Relaxed structures: Mg2STe

Hydrostatic pressure was applied to Mg2STe. The atoms and the lattice relaxed at each pressure.

Mg2STe (P3m1), relaxed in GAM (VASP):
{"group": "P3m1", "cell": {"a": 4.328, "c": 7.084}, "sites": [["Mg", "1a", 0, 0, 0.9981], ["Mg", "1b", "1/3", "2/3", 0.4358], ["S", "1b", "1/3", "2/3", 0.0892], ["Te", "1a", 0, 0, 0.5969]]}

Mg2STe (P3m1), relaxed in WC (GPAW):
{"group": "P3m1", "cell": {"a": 4.278, "c": 6.937}, "sites": [["Mg", "1a", 0, 0, 0.0013], ["Mg", "1b", "1/3", "2/3", 0.4362], ["S", "1b", "1/3", "2/3", 0.0844], ["Te", "1a", 0, 0, 0.5981]]}

Mg2STe (P3m1), relaxed in LDA (SIESTA):
{"group": "P3m1", "cell": {"a": 4.273, "c": 6.889}, "sites": [["Mg", "1a", 0, 0, 0.0019], ["Mg", "1b", "1/3", "2/3", 0.4372], ["S", "1b", "1/3", "2/3", 0.0836], ["Te", "1a", 0, 0, 0.5973]]}

Mg2STe (P3m1), at 1 GPa, relaxed in r2SCAN (VASP):
{"group": "P3m1", "cell": {"a": 4.257, "c": 6.924}, "sites": [["Mg", "1a", 0, 0, 0.9999], ["Mg", "1b", "1/3", "2/3", 0.4363], ["S", "1b", "1/3", "2/3", 0.0857], ["Te", "1a", 0, 0, 0.5981]]}

Mg2STe (P3m1), at 1 GPa, relaxed in PBEsol (VASP):
{"group": "P3m1", "cell": {"a": 4.249, "c": 6.882}, "sites": [["Mg", "1a", 0, 0, 0.0024], ["Mg", "1b", "1/3", "2/3", 0.4356], ["S", "1b", "1/3", "2/3", 0.0832], ["Te", "1a", 0, 0, 0.5988]]}

Mg2STe (P3m1), at 1 GPa, relaxed in GAM (VASP):
{"group": "P3m1", "cell": {"a": 4.293, "c": 7.03}, "sites": [["Mg", "1a", 0, 0, 0.9983], ["Mg", "1b", "1/3", "2/3", 0.4356], ["S", "1b", "1/3", "2/3", 0.0884], ["Te", "1a", 0, 0, 0.5976]]}

Mg2STe (P3m1), at 1 GPa, relaxed in LDA (SIESTA):
{"group": "P3m1", "cell": {"a": 4.248, "c": 6.824}, "sites": [["Mg", "1a", 0, 0, 0.0035], ["Mg", "1b", "1/3", "2/3", 0.4369], ["S", "1b", "1/3", "2/3", 0.082], ["Te", "1a", 0, 0, 0.5977]]}

Mg2STe (P3m1), at 2 GPa, relaxed in r2SCAN (VASP):
{"group": "P3m1", "cell": {"a": 4.23, "c": 6.878}, "sites": [["Mg", "1a", 0, 0, 0.0006], ["Mg", "1b", "1/3", "2/3", 0.4359], ["S", "1b", "1/3", "2/3", 0.0848], ["Te", "1a", 0, 0, 0.5987]]}

Mg2STe (P3m1), at 2 GPa, relaxed in PBEsol (VASP):
{"group": "P3m1", "cell": {"a": 4.223, "c": 6.827}, "sites": [["Mg", "1a", 0, 0, 0.0036], ["Mg", "1b", "1/3", "2/3", 0.4352], ["S", "1b", "1/3", "2/3", 0.0819], ["Te", "1a", 0, 0, 0.5993]]}

Mg2STe (P3m1), at 2 GPa, relaxed in GAM (VASP):
{"group": "P3m1", "cell": {"a": 4.26, "c": 6.98}, "sites": [["Mg", "1a", 0, 0, 0.9988], ["Mg", "1b", "1/3", "2/3", 0.4353], ["S", "1b", "1/3", "2/3", 0.0877], ["Te", "1a", 0, 0, 0.5982]]}

Mg2STe (P3m1), at 2 GPa, relaxed in LDA (SIESTA):
{"group": "P3m1", "cell": {"a": 4.226, "c": 6.757}, "sites": [["Mg", "1a", 0, 0, 0.0054], ["Mg", "1b", "1/3", "2/3", 0.4366], ["S", "1b", "1/3", "2/3", 0.0801], ["Te", "1a", 0, 0, 0.5979]]}

Mg2STe (P3m1), at 4 GPa, relaxed in r2SCAN (VASP):
{"group": "P3m1", "cell": {"a": 4.183, "c": 6.789}, "sites": [["Mg", "1a", 0, 0, 0.0023], ["Mg", "1b", "1/3", "2/3", 0.4352], ["S", "1b", "1/3", "2/3", 0.0829], ["Te", "1a", 0, 0, 0.5996]]}

Mg2STe (P3m1), at 4 GPa, relaxed in PBEsol (VASP):
{"group": "P3m1", "cell": {"a": 4.181, "c": 6.715}, "sites": [["Mg", "1a", 0, 0, 0.0067], ["Mg", "1b", "1/3", "2/3", 0.4346], ["S", "1b", "1/3", "2/3", 0.0789], ["Te", "1a", 0, 0, 0.5999]]}

Mg2STe (P3m1), at 4 GPa, relaxed in GAM (VASP):
{"group": "P3m1", "cell": {"a": 4.203, "c": 6.891}, "sites": [["Mg", "1a", 0, 0, 0.0002], ["Mg", "1b", "1/3", "2/3", 0.4339], ["S", "1b", "1/3", "2/3", 0.086], ["Te", "1a", 0, 0, 0.5999]]}

Mg2STe (P3m1), at 4 GPa, relaxed in WC (GPAW):
{"group": "P3m1", "cell": {"a": 4.181, "c": 6.71}, "sites": [["Mg", "1a", 0, 0, 0.0068], ["Mg", "1b", "1/3", "2/3", 0.4348], ["S", "1b", "1/3", "2/3", 0.0787], ["Te", "1a", 0, 0, 0.5997]]}

Mg2STe (P3m1), at 4 GPa, relaxed in LDA (SIESTA):
{"group": "P3m1", "cell": {"a": 4.2, "c": 6.583}, "sites": [["Mg", "1a", 0, 0, 0.0126], ["Mg", "1b", "1/3", "2/3", 0.4362], ["S", "1b", "1/3", "2/3", 0.074], ["Te", "1a", 0, 0, 0.5972]]}
